Orthorhombic Hf3SiN from first principles

The starting structure is a calculated one, made by putting other elements into a structure from the Materials Project or the Crystallography Open Database and relaxing it with the learned potential PET-OMat.

r2SCAN: meta-GGA DFT (our DFT code), gave the structure
PBEsol: plane-wave DFT (our DFT code), relaxed for itself
PET-MAD-S 1.6: machine-learned potential, relaxed for itself

Computing times, on virtual CPUs of a shared AMD EPYC server
Method | k-points | One run
r2SCAN (our DFT code) | 10×10×4 | 2.4 min on 1 CPU
r2SCAN (VASP) | 10×10×4 | not given
PBEsol (our DFT code) | 10×10×4 | 87 s on 1 CPU
v2-sregTM (VASP) | 10×10×4 | not given
r2SCAN+SOC (our DFT code) | 10×10×4 | 93 s on 6 CPUs
HSE06 (our DFT code) | 10×10×4 | 70 s on 12 CPUs
PET-MAD-S 1.6 | n/a | under 1 s on 1 CPU
One run is the wall time to compute the 10-atom cell from scratch, at fixed geometry with those k-points, plus any analysis of its bands, orbitals and charges, which differs between methods.

The density of states is a broadened average over interpolated bands, and can be 20% or more from the value at the Fermi level itself.

Formation energy (eV/atom): r2SCAN gives −1.247, PBEsol gives −1.252, PET-MAD-S 1.6 gives −1.247
Volume per atom (Å³): r2SCAN gives 15.82, PBEsol gives 15.54, PET-MAD-S 1.6 gives 15.77
Bulk modulus (GPa): PBEsol gives 187, PET-MAD-S 1.6 gives 158
Density of states at E_F (states/eV per atom): r2SCAN gives 0.37, PBEsol gives 0.38
Shear modulus (GPa): PBEsol gives 108, PET-MAD-S 1.6 gives 109
Debye temperature from elasticity (K): PBEsol gives 393, PET-MAD-S 1.6 gives 394
Highest phonon at Γ (cm⁻¹): PBEsol gives 595, PET-MAD-S 1.6 gives 575

It has no band gap in r2SCAN, and the states at the Fermi level are mainly Hf d. It has none in HSE06 either.

At 0 K, PBEsol finds no imaginary vibration at the zone centre.

The crystal is orthorhombic, Cmcm (No. 63), with a = 3.397 Å, b = 11.002 Å, c = 8.464 Å. Its sites are N 4a (0, 0, 0); Si 4c (0, 0.2551, 1/4); Hf 4c (0, 0.0576, 3/4), 8f (0, 0.6328, 0.054).